Relaxed structures: HfZrN2F2

In HfZrN2F2, every Zr atom was replaced by Ti, Mo or Sn. Each began in the structure of HfZrN2F2, and the atoms and the lattice relaxed within its symmetry.

HfMoN2F2 (P-4m2), held on the lattice of HfZrN2F2, spin-polarized, relaxed in PBEsol (GPAW):
{"group": "P-4m2", "cell": {"a": 3.625, "c": 5.126}, "sites": [["F", "2g", 0, 0.5, 0.735], ["Hf", "1c", 0.5, 0.5, 0.5], ["Mo", "1a", 0, 0, 0], ["N", "2g", 0, 0.5, 0.2314]]}
